Trigonal ReRu from first principles

The starting structure is that of Re (P6_3/mmc), with 1/2 of the Re replaced by Ru in one ordered arrangement.

VASP relaxed the cell in PBEsol, with PBE PAW potentials (Ru_pv, Re), a 450 eV cutoff, Gaussian smearing of 0.1 eV. A copy was also relaxed with the machine-learned potential PET-OMat-S.

Computing times, on virtual CPUs of a shared server
Method | k-points | One run
PBEsol (VASP) | 14×14×2 | not given
r2SCAN (Quantum ESPRESSO) | 14×14×2 | 6.4 min on 8 CPUs
PET-OMat-S | n/a | under 1 s on 1 CPU
One run is the wall time to compute the 10-atom cell from scratch, at fixed geometry with those k-points, plus any analysis of its bands, orbitals and charges, which differs between methods.

The density of states is a broadened average over interpolated bands, and can be 20% or more from the value at the Fermi level itself.

Method | Formation energy (eV/atom) | Volume per atom (Å³) | Bulk modulus (GPa) | Density of states at E_F (states/eV per atom)
PBEsol | −0.059 | 13.94 | n/a | 0.75
PET-OMat-S | −0.056 | 14.41 | 307 | n/a

It has no band gap in PBEsol, and the states at the Fermi level are mainly Re d and Ru d.

At 0 K, PET-OMat-S finds no imaginary vibration in a supercell of 40 atoms.

The crystal is trigonal (P3m1). Its primitive cell in fractional coordinates:
a, b, c = 2.726, 2.726, 21.665 Å; α, β, γ = 90°, 90°, 120°
Ru 0.6667 0.3333 0.1507
Ru 0.6667 0.3333 0.35
Ru 0.6667 0.3333 0.549
Ru 0.3333 0.6667 0.6488
Ru 0.6667 0.3333 0.9512
Re 0.3333 0.6667 0.0505
Re 0.3333 0.6667 0.2505
Re 0.3333 0.6667 0.451
Re 0.6667 0.3333 0.7474
Re 0.3333 0.6667 0.8509